Computed properties of InGa3TeSe3 (P3m1)

The starting structure is that of GaSe (P-6m2), with 1/4 of the Ga replaced by In and 1/4 of the Se replaced by Te in one ordered arrangement.

Method
PBE+D3(BJ): plane-wave DFT (our DFT code), gave the structure
G0W0@PBEsol: many-body GW (VASP), at the PBE+D3(BJ) geometry
MACE-MPA-0+D3(BJ): machine-learned potential, relaxed for itself

Computing times, on virtual CPUs of a shared Intel Xeon (Granite Rapids) server
Method | k-points | One run
PBE+D3(BJ) (our DFT code) | 7×7×2 | 59 s on 1 CPU
r2SCAN+D3(BJ)-ATM (our DFT code) | 7×7×2 | 33 s on 1 CPU
HSE03 (VASP) | 4×4×1 | not given
G0W0@PBEsol (VASP) | 3×3×1 | not given
MACE-MPA-0+D3(BJ) | n/a | under 1 s on 1 CPU
One run is the wall time to compute the 8-atom cell from scratch, at fixed geometry with those k-points, plus any analysis of its bands, orbitals and charges, which differs between methods.

The G0W0@PBEsol gap is rough, as its k-mesh is coarse. Spin-orbit coupling is left out of the properties listed below, though the crystal holds Te.

Structure
The crystal is trigonal (P3m1). Its primitive cell in fractional coordinates:
a, b, c = 3.918, 3.918, 16.224 Å; α, β, γ = 90°, 90°, 120°
Ga 0 0 0.0823
Ga 0.6667 0.3333 0.4306
Ga 0.6667 0.3333 0.5809
Se 0.6667 0.3333 0.8377
Se 0.6667 0.3333 0.1513
Se 0.3333 0.6667 0.6493
In 0 0 0.9205
Te 0.3333 0.6667 0.3474

Properties
Method | Band gap (eV) | Formation energy (eV/atom) | Volume per atom (Å³) | Bulk modulus (GPa)
PBE+D3(BJ) | 0.25 | −0.450 | 26.96 | 28
G0W0@PBEsol | 0.76 | n/a | n/a | n/a
MACE-MPA-0+D3(BJ) | n/a | −0.489 | 27.02 | 29

The PBE+D3(BJ) gap is so narrow that the bands may be crossed or inverted.

Stability
At 0 K, PBE+D3(BJ) finds no imaginary vibration at the zone centre, though r2SCAN+D3(BJ)-ATM in our DFT code finds a vibration that is very soft or unstable.